Relaxed structures: AgS2TaO7

Biaxial strain was applied to AgS2TaO7 in the (100) plane. Positive strain is tensile. The atoms and the rest of the lattice relaxed, so that the only stress is the imposed one.

AgS2TaO7 (Cmcm), relaxed in r2SCAN+D3(BJ) (VASP):
{"group": "Cmcm", "cell": {"a": 10.804, "b": 7.692, "c": 7.167}, "sites": [["Ag", "4a", 0, 0, 0], ["O", "4c", 0, 0.4066, 0.75], ["O", "8g", 0.1453, 0.0618, 0.25], ["O", "16h", 0.1304, 0.3311, 0.079], ["S", "8g", 0.1967, 0.2416, 0.25], ["Ta", "4b", 0, 0.5, 0]]}

AgS2TaO7 (Cmcm), -1.6% biaxial strain in the (100) plane, relaxed in r2SCAN+D3(BJ) (VASP):
{"group": "Cmcm", "cell": {"a": 11.012, "b": 7.573, "c": 7.052}, "sites": [["Ag", "4a", 0, 0, 0], ["O", "4c", 0, 0.4006, 0.75], ["O", "8g", 0.1462, 0.0551, 0.25], ["O", "16h", 0.1288, 0.3286, 0.0775], ["S", "8g", 0.1953, 0.2384, 0.25], ["Ta", "4b", 0, 0.5, 0]]}

AgS2TaO7 (Cmcm), -1.6% biaxial strain in the (100) plane, relaxed in rev-vdW-DF2 (VASP):
{"group": "Cmcm", "cell": {"a": 11.112, "b": 7.583, "c": 7.097}, "sites": [["Ag", "4a", 0, 0, 0], ["O", "4c", 0, 0.4009, 0.75], ["O", "8g", 0.1458, 0.0524, 0.25], ["O", "16h", 0.1285, 0.328, 0.0764], ["S", "8g", 0.1953, 0.2372, 0.25], ["Ta", "4b", 0, 0.5, 0]]}

AgS2TaO7 (Cmcm), -0.8% biaxial strain in the (100) plane, relaxed in r2SCAN+D3(BJ) (VASP):
{"group": "Cmcm", "cell": {"a": 10.902, "b": 7.635, "c": 7.109}, "sites": [["Ag", "4a", 0, 0, 0], ["O", "4c", 0, 0.4037, 0.75], ["O", "8g", 0.1458, 0.0586, 0.25], ["O", "16h", 0.1297, 0.3299, 0.0782], ["S", "8g", 0.1961, 0.2401, 0.25], ["Ta", "4b", 0, 0.5, 0]]}

AgS2TaO7 (Cmcm), -0.8% biaxial strain in the (100) plane, relaxed in rev-vdW-DF2 (VASP):
{"group": "Cmcm", "cell": {"a": 11.013, "b": 7.645, "c": 7.155}, "sites": [["Ag", "4a", 0, 0, 0], ["O", "4c", 0, 0.404, 0.75], ["O", "8g", 0.1452, 0.0558, 0.25], ["O", "16h", 0.1292, 0.3293, 0.0772], ["S", "8g", 0.1959, 0.2388, 0.25], ["Ta", "4b", 0, 0.5, 0]]}

AgS2TaO7 (Cmcm), +0.8% biaxial strain in the (100) plane, relaxed in r2SCAN+D3(BJ) (VASP):
{"group": "Cmcm", "cell": {"a": 10.704, "b": 7.758, "c": 7.224}, "sites": [["Ag", "4a", 0, 0, 0], ["O", "4c", 0, 0.4095, 0.75], ["O", "8g", 0.1448, 0.0654, 0.25], ["O", "16h", 0.1313, 0.3324, 0.0798], ["S", "8g", 0.1974, 0.2434, 0.25], ["Ta", "4b", 0, 0.5, 0]]}

AgS2TaO7 (Cmcm), +0.8% biaxial strain in the (100) plane, relaxed in rev-vdW-DF2 (VASP):
{"group": "Cmcm", "cell": {"a": 10.828, "b": 7.768, "c": 7.27}, "sites": [["Ag", "4a", 0, 0, 0], ["O", "4c", 0, 0.4098, 0.75], ["O", "8g", 0.144, 0.0626, 0.25], ["O", "16h", 0.1306, 0.3317, 0.0787], ["S", "8g", 0.1969, 0.242, 0.25], ["Ta", "4b", 0, 0.5, 0]]}

AgS2TaO7 (Cmcm), +1.6% biaxial strain in the (100) plane, relaxed in r2SCAN+D3(BJ) (VASP):
{"group": "Cmcm", "cell": {"a": 10.61, "b": 7.819, "c": 7.281}, "sites": [["Ag", "4a", 0, 0, 0], ["O", "4c", 0, 0.4121, 0.75], ["O", "8g", 0.1443, 0.0688, 0.25], ["O", "16h", 0.132, 0.3337, 0.0805], ["S", "8g", 0.198, 0.2451, 0.25], ["Ta", "4b", 0, 0.5, 0]]}

AgS2TaO7 (Cmcm), +1.6% biaxial strain in the (100) plane, relaxed in rev-vdW-DF2 (VASP):
{"group": "Cmcm", "cell": {"a": 10.74, "b": 7.83, "c": 7.328}, "sites": [["Ag", "4a", 0, 0, 0], ["O", "4c", 0, 0.4125, 0.75], ["O", "8g", 0.1434, 0.0659, 0.25], ["O", "16h", 0.1313, 0.3329, 0.0794], ["S", "8g", 0.1974, 0.2437, 0.25], ["Ta", "4b", 0, 0.5, 0]]}

AgS2TaO7 (Cmcm), +1.6% biaxial strain in the (100) plane, other dimensions held, relaxed in r2SCAN+D3(BJ) (VASP):
{"group": "Cmcm", "cell": {"a": 10.801, "b": 7.819, "c": 7.281}, "sites": [["Ag", "4a", 0, 0, 0], ["O", "4c", 0, 0.4122, 0.75], ["O", "8g", 0.1424, 0.0686, 0.25], ["O", "16h", 0.13, 0.3337, 0.0804], ["S", "8g", 0.1948, 0.245, 0.25], ["Ta", "4b", 0, 0.5, 0]]}

AgS2TaO7 (Cmcm), +1.6% biaxial strain in the (100) plane, other dimensions held, relaxed in rev-vdW-DF2 (VASP):
{"group": "Cmcm", "cell": {"a": 10.918, "b": 7.83, "c": 7.328}, "sites": [["Ag", "4a", 0, 0, 0], ["O", "4c", 0, 0.4126, 0.75], ["O", "8g", 0.1416, 0.0658, 0.25], ["O", "16h", 0.1294, 0.3329, 0.0793], ["S", "8g", 0.1944, 0.2436, 0.25], ["Ta", "4b", 0, 0.5, 0]]}
